Crystal record: Hf2PdN (R3m)

Hf2PdN was derived from Ti2PdN (R3m) by replacing Ti by Hf.

r2SCAN: meta-GGA DFT (our DFT code), gave the structure
HSE06: hybrid DFT (our DFT code), relaxed for itself

Computing times, on virtual CPUs of a shared AMD EPYC server
Method | k-points | One run
r2SCAN (our DFT code) | 13×13×13 | 1.7 min on 1 CPU
r2SCAN+rVV10 (VASP) | 13×13×13 | not given
OFR2 (VASP) | 13×13×13 | not given
HSE06 (our DFT code) | 11×11×11 | 51 s on 8 CPUs
PBEsol+DMFT (w2dynamics) | 14×14×14 | not given
One run is the wall time to compute the 4-atom cell from scratch, at fixed geometry with those k-points, plus any analysis of its bands, orbitals and charges, which differs between methods. DMFT's k-points and times are for primitive cells, which can have fewer atoms, and one run covers its bands and all the iterations of its loop.

The plasma energy is the unscreened one, from the bands' slopes on the Fermi surface, which was sampled on a fine grid of its own, and not on the k-mesh. It is not the plasmon's energy, which is shifted by transitions between bands. Among metals that have been measured, Drude fits to optical data mostly come within 10% of such values for simple and noble metals. They are up to about 40% lower for transition metals and their compounds, and lower still for strongly correlated ones. The mean over directions is a root mean square, and can be far from the value in any one direction: here the values in the basal plane and along c differ by a factor of up to 2.1. Spin-orbit coupling can matter with Hf: in tests on metals with 5d elements, it lowered the plasma energy by 5% typically and 17% at most. The resistivity is only the part that phonons cause in a perfect, ordered crystal, by the Boltzmann equation with harmonic phonons and no thermal expansion. In tests, half of 74 compounds measured 1.1 to 2 times r2SCAN's value, or 1.2 to 2.1 times PBEsol's, in part from their defects. A quarter measured more, carbides often several times as much, and a few about a third less than was computed. Spin-orbit coupling is left out, and can matter with Hf: in tests with Ta, W, Re, Ir and Pt, leaving it out put the resistivity 4 to 36% low. With a mean free path under about 3 nm a real metal's resistivity begins to saturate. That is left out, and may be why PBEsol puts titanium's and vanadium's about 25% high. Vanadium's is 60% high in r2SCAN, which makes its coupling too strong. The mean over directions is the inverse of the mean conductivity, and is near a polycrystal's value. HSE06 tends to make a metal's bands too wide and its moments too large, so a GGA is often nearer to measurement.

The crystal is trigonal (R3m). Its primitive cell in POSCAR format:
Hf2PdN
1.0
1.5872 2.749 0
-1.5872 2.749 0
0 -1.8327 6.9399
N Hf Pd
1 2 1
Direct
0.3891 0.3891 0.1672
0.9965 0.9965 0.9895
0.7869 0.7869 0.3607
0.5586 0.5586 0.6758

Property | Method and value
Formation energy (eV/atom) | r2SCAN gives −1.165, HSE06 gives −1.162
Volume per atom (Å³) | r2SCAN gives 15.14, HSE06 gives 15.17
Resistivity from phonons at 300 K (mean over directions), in μΩ cm | r2SCAN gives 64.6
Drude plasma energy (mean over directions), in eV | r2SCAN gives 3.34

It has no band gap in r2SCAN. It has none in HSE06 either. PBEsol in our DFT code disagrees on the resistivity from phonons at 300 K (mean over directions), giving 45.8 μΩ cm. Dynamical mean-field theory (PBEsol+DMFT in w2dynamics; U = 5.2 eV and J = 0.7 eV on Pd d; a static U of 6 eV on N p) describes the paramagnet at 600 K. Such results depend on U and J, and some true Mott insulators stay metals. The paramagnet is a Fermi liquid. It has a mass enhancement of 1.0 and no large unscreened d moment.

At 0 K, r2SCAN finds no imaginary vibration in a supercell of 500 atoms.